Relaxed structures: PbO

Films of PbO were cut with (001), (010) or (100) faces. Each has the bulk's composition, and bare surfaces. The in-plane lattice was held at the bulk's, and all atoms relaxed.

PbO (P212121), relaxed in HSE06:
{"group": "P2_12_12_1", "cell": {"a": 5.309, "b": 5.641, "c": 11.061}, "sites": [["O", "4a", 0.1334, 0.9594, 0.3028], ["O", "4a", 0.1401, 0.3471, 0.5585], ["Pb", "4a", 0.2296, 0.0043, 0.9961], ["Pb", "4a", 0.2474, 0.5768, 0.2498]]}

PbO (P212121), relaxed in r2SCAN+rVV10:
{"group": "P2_12_12_1", "cell": {"a": 5.239, "b": 5.447, "c": 10.572}, "sites": [["O", "4a", 0.1427, 0.9328, 0.2982], ["O", "4a", 0.1493, 0.3797, 0.5441], ["Pb", "4a", 0.2427, 0.4662, 0.7501], ["Pb", "4a", 0.2481, 0.0104, 0.0062]]}

The (001) surface of PbO (P212121), 13.0 Å film, relaxed in HSE06:
20
Lattice="5.3089 0 0 0 5.6407 0 0 0 24.1993" pbc="T T F"
Pb 1.321 2.533 6.671
O 0.75 0.469 7.018
Pb 4.015 5.536 7.169
O 3.392 1.987 7.364
O 0.688 3.205 8.746
Pb 1.371 5.302 9.297
Pb 4.006 2.514 9.438
O 4.542 0.243 9.624
O 1.921 4.873 11.696
Pb 3.979 5.601 11.982
Pb 1.324 2.86 12.217
O 4.576 3.588 12.503
O 1.888 2.577 14.575
Pb 1.352 0.307 14.761
Pb 4.026 3.159 14.902
O 3.343 5.256 15.453
O 0.737 0.834 16.835
Pb 1.361 2.925 17.03
O 3.404 2.352 17.182
Pb 3.976 0.287 17.528

The (001) surface of PbO (P212121), 13.0 Å film, relaxed in PBEsol:
20
Lattice="5.2895 0 0 0 5.4471 0 0 0 24.1993" pbc="T T F"
Pb 1.279 2.701 6.875
O 0.786 0.578 7.247
Pb 3.966 0.074 7.362
O 3.411 2.184 7.407
O 0.745 3.292 9.031
Pb 1.361 5.445 9.493
Pb 3.922 2.756 9.616
O 4.458 0.482 9.818
Pb 1.406 2.707 12.04
O 1.912 4.855 12.019
Pb 4.051 0.017 12.16
O 4.557 3.315 12.18
O 1.813 2.241 14.382
Pb 1.278 5.415 14.584
Pb 4.005 2.726 14.706
O 3.389 4.878 15.168
O 0.767 0.54 16.792
Pb 1.322 2.65 16.838
O 3.43 2.145 16.952
Pb 3.923 0.023 17.325

The (001) surface of PbO (P212121), 13.0 Å film, relaxed in r2SCAN:
20
Lattice="5.2755 0 0 0 5.5414 0 0 0 24.1993" pbc="T T F"
Pb 1.291 2.634 6.739
O 0.772 0.54 7.114
Pb 3.973 5.534 7.224
O 3.393 2.101 7.374
O 0.718 3.262 8.858
Pb 1.366 5.386 9.39
Pb 3.941 2.638 9.512
O 4.474 0.361 9.705
O 1.894 4.871 11.844
Pb 1.363 2.776 12.13
Pb 4 5.536 12.069
O 4.532 3.441 12.355
O 1.836 2.41 14.495
Pb 1.303 0.132 14.688
Pb 4.004 2.926 14.809
O 3.356 5.05 15.341
O 0.755 0.669 16.825
Pb 1.335 2.778 16.975
O 3.41 2.23 17.086
Pb 3.928 0.137 17.461

The (001) surface of PbO (P212121), 13.0 Å film, relaxed in r2SCAN+rVV10:
20
Lattice="5.238 0 0 0 5.4475 0 0 0 24.1993" pbc="T T F"
Pb 1.265 2.684 6.807
O 0.78 0.577 7.204
Pb 3.929 0.049 7.288
O 3.38 2.155 7.394
O 0.728 3.279 8.948
Pb 1.357 5.413 9.46
Pb 3.885 2.712 9.575
O 4.423 0.444 9.779
O 1.887 4.828 11.96
Pb 4.005 0.021 12.129
Pb 1.386 2.703 12.07
O 4.506 3.343 12.24
O 1.804 2.28 14.421
Pb 1.266 0.012 14.625
Pb 3.976 2.758 14.74
O 3.347 4.892 15.251
O 0.761 0.569 16.805
Pb 1.31 2.674 16.911
O 3.399 2.146 16.995
Pb 3.883 0.04 17.392

The (100) surface of PbO (P212121), 7.9 Å film, relaxed in HSE06:
24
Lattice="5.6407 0 0 0 11.0635 0 0 0 19.4332" pbc="T T F"
Pb 3.204 2.991 7.352
Pb 2.457 8.521 7.372
O 5.203 2.151 7.52
O 3.88 5.067 7.452
Pb 0.366 5.491 7.464
O 0.459 7.679 7.52
O 1.779 10.596 7.466
Pb 5.292 11.028 7.457
O 0.152 0.389 9.717
Pb 0.144 2.704 9.721
O 3.518 3.234 9.709
Pb 3.249 5.5 9.709
O 5.489 5.92 9.716
Pb 5.496 8.236 9.713
O 2.123 8.766 9.724
Pb 2.392 11.032 9.724
O 5.181 2.147 11.913
O 0.437 7.682 11.913
O 3.862 5.065 11.967
Pb 0.348 5.496 11.976
O 1.761 10.599 11.981
Pb 5.275 11.023 11.969
Pb 3.184 2.989 12.062
Pb 2.437 8.523 12.081

The (100) surface of PbO (P212121), 7.9 Å film, relaxed in PBEsol:
24
Lattice="5.4471 0 0 0 10.3992 0 0 0 19.4332" pbc="T T F"
Pb 2.896 2.709 7.31
Pb 2.542 7.909 7.301
O 5.009 2.121 7.45
O 3.431 4.89 7.398
Pb 0.166 5.117 7.377
O 0.427 7.321 7.449
O 2.006 10.089 7.39
Pb 5.272 10.316 7.378
O 0.303 0.306 9.717
Pb 0.096 2.608 9.716
O 3.205 2.853 9.722
Pb 2.853 5.189 9.721
O 5.144 5.505 9.716
Pb 5.351 7.808 9.717
O 2.242 8.053 9.711
Pb 2.594 10.388 9.712
O 5.02 2.122 11.984
O 3.441 4.889 12.043
O 0.438 7.32 11.984
O 2.016 10.089 12.035
Pb 2.906 2.709 12.132
Pb 0.175 5.116 12.056
Pb 2.551 7.908 12.123
Pb 5.281 10.317 12.056

The (100) surface of PbO (P212121), 7.9 Å film, relaxed in r2SCAN:
24
Lattice="5.5414 0 0 0 10.8425 0 0 0 19.4332" pbc="T T F"
Pb 3.082 2.884 7.328
Pb 2.486 8.302 7.348
O 3.695 5.002 7.422
Pb 0.301 5.364 7.414
O 1.87 10.418 7.443
Pb 5.264 10.795 7.41
O 5.141 2.152 7.49
O 0.434 7.563 7.487
O 0.187 0.356 9.717
Pb 0.143 2.679 9.724
O 3.389 3.12 9.705
Pb 3.087 5.409 9.706
O 5.354 5.777 9.717
Pb 5.399 8.1 9.709
O 2.152 8.541 9.728
Pb 2.454 10.831 9.727
O 5.107 2.142 11.947
O 0.4 7.574 11.943
O 3.671 4.997 11.99
Pb 0.277 5.374 12.023
O 1.847 10.423 12.011
Pb 5.24 10.786 12.019
Pb 3.055 2.88 12.085
Pb 2.459 8.305 12.105

The (100) surface of PbO (P212121), 7.9 Å film, relaxed in r2SCAN+rVV10:
24
Lattice="5.4475 0 0 0 10.5699 0 0 0 19.4332" pbc="T T F"
Pb 2.951 2.776 7.319
Pb 2.502 8.052 7.325
O 3.516 4.916 7.416
Pb 0.228 5.219 7.386
O 1.938 10.199 7.422
Pb 5.227 10.503 7.38
O 5.038 2.131 7.473
O 0.413 7.415 7.476
O 0.241 0.328 9.715
Pb 0.13 2.636 9.716
O 3.27 2.981 9.713
Pb 2.936 5.278 9.718
O 5.207 5.613 9.718
Pb 5.317 7.921 9.717
O 2.177 8.266 9.72
Pb 2.511 10.563 9.715
O 5.035 2.13 11.957
O 3.51 4.914 12.011
O 0.409 7.416 11.96
O 1.931 10.201 12.017
Pb 5.22 10.504 12.048
Pb 2.946 2.767 12.108
Pb 0.221 5.218 12.053
Pb 2.496 8.061 12.114
